Relaxed structures: Co2ZrWO8

In Co2ZrWO8, every Zr atom was replaced by Ti or Hf. Each began in the structure of Co2ZrWO8, and the atoms and the lattice relaxed within its symmetry.

Co2TiWO8 (Amm2), held on the lattice of Co2ZrWO8, spin-polarized, relaxed in PBE:
{"group": "Amm2", "cell": {"a": 6.642, "b": 5.952, "c": 8.548}, "sites": [["Co", "4c", 0.2819, 0, 0.0032], ["O", "4c", 0.2144, 0, 0.783], ["O", "4c", 0.2892, 0, 0.2131], ["O", "4d", 0, 0.246, 0.5337], ["O", "4e", 0.5, 0.2334, 0.9646], ["Ti", "2b", 0.5, 0, 0.3484], ["W", "2a", 0, 0, 0.6563]]}
